Relaxed structures: LiO

One point defect at a time was put into LiO: Li vacancy (site 1 of 2); Li vacancy (site 2 of 2); O vacancy. The perfect cell has 32 atoms. Its lattice was held, and the atoms relaxed.

A neutral Li vacancy (site 1 of 2) in LiO (P63/mmc), 32-atom cell, spin-polarized, relaxed in r2SCAN (VASP):
{"group": "P-3m1", "cell": {"a": 6.21, "c": 7.58}, "sites": [["Li", "1b", 0, 0, 0.5], ["Li", "2d", "1/3", "2/3", 0.7446], ["Li", "3e", 0, 0.5, 0], ["Li", "3f", 0, 0.5, 0.5], ["Li", "6i", 0.1613, 0.3227, 0.236], ["O", "2d", "1/3", "2/3", 0.1425], ["O", "2d", "1/3", "2/3", 0.3428], ["O", "6i", 0.1679, 0.3359, 0.6452], ["O", "6i", 0.1725, 0.345, 0.8446]]}

A neutral Li vacancy (site 1 of 2) in LiO (P63/mmc), 32-atom cell, spin-polarized, relaxed in PBEsol (Quantum ESPRESSO):
{"group": "P-3m1", "cell": {"a": 6.247, "c": 7.571}, "sites": [["Li", "1b", 0, 0, 0.5], ["Li", "2d", "1/3", "2/3", 0.7458], ["Li", "3e", 0, 0.5, 0], ["Li", "3f", 0, 0.5, 0.5], ["Li", "6i", 0.1608, 0.3216, 0.2362], ["O", "2d", "1/3", "2/3", 0.1423], ["O", "2d", "1/3", "2/3", 0.3415], ["O", "6i", 0.1682, 0.3363, 0.6448], ["O", "6i", 0.1727, 0.3453, 0.8436]]}

A neutral Li vacancy (site 2 of 2) in LiO (P63/mmc), 32-atom cell, spin-polarized, relaxed in r2SCAN (VASP):
{"group": "P-6m2", "cell": {"a": 6.21, "c": 7.58}, "sites": [["Li", "1f", "2/3", "1/3", 0.5], ["Li", "2h", "1/3", "2/3", 0.259], ["Li", "3j", 0.5023, 0.0047, 0], ["Li", "3k", 0.1654, 0.3307, 0.5], ["Li", "6n", 0.3218, 0.1609, 0.2411], ["O", "2g", 0, 0, 0.3988], ["O", "2i", "2/3", "1/3", 0.1016], ["O", "6n", 0.0024, 0.5012, 0.3986], ["O", "6n", 0.1693, 0.3386, 0.0968]]}

A neutral Li vacancy (site 2 of 2) in LiO (P63/mmc), 32-atom cell, spin-polarized, relaxed in PBEsol (Quantum ESPRESSO):
{"group": "P-6m2", "cell": {"a": 6.247, "c": 7.571}, "sites": [["Li", "1f", "2/3", "1/3", 0.5], ["Li", "2h", "1/3", "2/3", 0.2567], ["Li", "3j", 0.5018, 0.0037, 0], ["Li", "3k", 0.1665, 0.3329, 0.5], ["Li", "6n", 0.3214, 0.1607, 0.2408], ["O", "2g", 0, 0, 0.3994], ["O", "2i", "2/3", "1/3", 0.1012], ["O", "6n", 0.0021, 0.5011, 0.3989], ["O", "6n", 0.1692, 0.3384, 0.0967]]}

A neutral O vacancy in LiO (P63/mmc), 32-atom cell, relaxed in r2SCAN (VASP):
{"group": "P3m1", "cell": {"a": 6.21, "c": 7.58}, "sites": [["Li", "1a", 0, 0, 0.2542], ["Li", "1b", "1/3", "2/3", 0.504], ["Li", "1b", "1/3", "2/3", 0.9989], ["Li", "1c", "2/3", "1/3", 0.7634], ["Li", "3d", 0.0001, 0.5, 0.2438], ["Li", "3d", 0.1635, 0.327, 0.7568], ["Li", "3d", 0.3051, 0.1526, 0.9904], ["Li", "3d", 0.3582, 0.1791, 0.4921], ["O", "1a", 0, 0, 0.8295], ["O", "1c", "2/3", "1/3", 0.1483], ["O", "1c", "2/3", "1/3", 0.3506], ["O", "3d", 0.0003, 0.5002, 0.6505], ["O", "3d", 0.0015, 0.5007, 0.8528], ["O", "3d", 0.166, 0.3321, 0.1554], ["O", "3d", 0.1664, 0.3327, 0.359]]}

A neutral O vacancy in LiO (P63/mmc), 32-atom cell, relaxed in PBEsol (Quantum ESPRESSO):
{"group": "P3m1", "cell": {"a": 6.247, "c": 7.571}, "sites": [["Li", "1a", 0, 0, 0.2556], ["Li", "1b", "1/3", "2/3", 0.503], ["Li", "1b", "1/3", "2/3", 0.997], ["Li", "1c", "2/3", "1/3", 0.7651], ["Li", "3d", 0.1636, 0.3272, 0.7562], ["Li", "3d", 0.3022, 0.1511, 0.9905], ["Li", "3d", 0.3592, 0.1796, 0.4921], ["Li", "3d", 0.5, 0.0001, 0.242], ["O", "1a", 0, 0, 0.8297], ["O", "1c", "2/3", "1/3", 0.1493], ["O", "1c", "2/3", "1/3", 0.351], ["O", "3d", 0.0005, 0.5002, 0.651], ["O", "3d", 0.0017, 0.5009, 0.8528], ["O", "3d", 0.1659, 0.3318, 0.1562], ["O", "3d", 0.1664, 0.3328, 0.3593]]}
